Monoclinic Mo2Ir3Co3 from first principles

The starting structure is a calculated one from the Open Quantum Materials Database.

Method
r2SCAN: meta-GGA DFT (VASP), gave the structure
PBEsol: plane-wave DFT (VASP), relaxed for itself
PET-OMat-S: machine-learned potential, relaxed for itself

Computing times, on virtual CPUs of a shared AMD EPYC server
Method | k-points | One run
r2SCAN (VASP) | 8×9×8 | not given
r2SCAN (GPAW) | 8×9×8 | 40 min on 8 CPUs
PBEsol (VASP) | 8×9×8 | not given
PET-OMat-S | n/a | under 1 s on 1 CPU
PBEsol+DMFT (w2dynamics) | 8×8×8 | not given
One run is the wall time to compute the 8-atom cell from scratch, at fixed geometry with those k-points, plus any analysis of its bands, orbitals and charges, which differs between methods. DMFT's k-points and times are for primitive cells, which can have fewer atoms, and one run covers its bands and all the iterations of its loop.

r2SCAN tends to overstate a metal's moments. The density of states is a broadened average over interpolated bands, and can be 20% or more from the value at the Fermi level itself. The spins were started parallel, and another order may lie lower. The k-mesh alone can make changes of about 3% in the density of states, so its trend here is hardly resolved.

Structure
The crystal is monoclinic (Pm). Its primitive cell in fractional coordinates:
a, b, c = 5.34, 4.27, 5.344 Å; α, β, γ = 90°, 119.84°, 90°
Co 0.5172 0 0.0063
Co 0.0122 0 0.5043
Co 0.6721 0.5 0.8445
Mo 0.9998 0 0.9983
Mo 0.6779 0.5 0.3349
Ir 0.5189 0 0.515
Ir 0.1807 0.5 0.8398
Ir 0.1626 0.5 0.3391

Stability
At 0 K, PET-OMat-S finds no imaginary vibration in a supercell of 64 atoms.

Properties
Property | Method and value
Formation energy (eV/atom) | r2SCAN gives −0.167, PBEsol gives −0.227, PET-OMat-S gives −0.215
Spin moment per atom (μB) | r2SCAN gives 0.43, PBEsol gives 0.13
Volume per atom (Å³) | r2SCAN gives 13.21, PBEsol gives 12.80, PET-OMat-S gives 13.23
Bulk modulus (GPa) | PET-OMat-S gives 270
Density of states at E_F (states/eV per atom) | r2SCAN gives 0.47, PBEsol gives 0.82

It has no band gap in r2SCAN, and the states at the Fermi level are mainly Co d, Ir d and Mo d. Dynamical mean-field theory (PBEsol+DMFT in w2dynamics; U = 7.3 eV and J = 0.88 eV on Co d; U = 3.2 eV and J = 0.53 eV on Mo d) describes the paramagnet at 600 K. Such results depend on U and J. The paramagnet is a Fermi liquid. It has a mass enhancement of 1.5 and no large unscreened d moment.